Relaxed structures: Si2N2O

One point defect at a time was put into Si2N2O: N vacancy; O vacancy; Si vacancy. The perfect cell has 30 atoms. Its lattice was held, and the atoms relaxed.

A neutral N vacancy in Si2N2O (Cmc21), 30-atom cell, spin-polarized, relaxed in PBE (VASP):
29
Lattice="-4.4829 2.7738 -4.8957 4.4829 2.7738 -4.8957 0 -5.5476 -4.8957" pbc="T T T"
O 0.064 1.144 -13.339
O -0.09 -1.295 -11.051
Si 1.512 -0.943 -10.997
Si -1.662 -0.836 -10.855
N 2.042 -0.693 -9.322
N -2.021 -0.656 -9.169
O 0.015 1.125 -8.772
Si 1.61 0.815 -8.547
Si -1.586 0.881 -8.486
Si 2.936 -1.941 -8.449
Si -2.803 -1.934 -8.189
N 2.488 -2.103 -6.772
N 1.994 0.666 -6.847
N -1.906 0.83 -6.779
N 2.519 3.392 -6.837
N -2.606 3.512 -6.769
O -0.014 -1.165 -6.32
Si -1.602 -0.765 -6.162
Si 1.578 -0.828 -6.047
Si 2.912 1.9 -6.029
Si -2.891 2.011 -5.962
N -2.014 -0.679 -4.456
N 1.978 -0.646 -4.367
N 2.524 2.1 -4.343
N -2.466 2.154 -4.273
O -0.007 1.125 -3.864
Si -1.595 0.81 -3.626
Si 1.579 0.854 -3.576
O 0.026 -1.198 -1.297
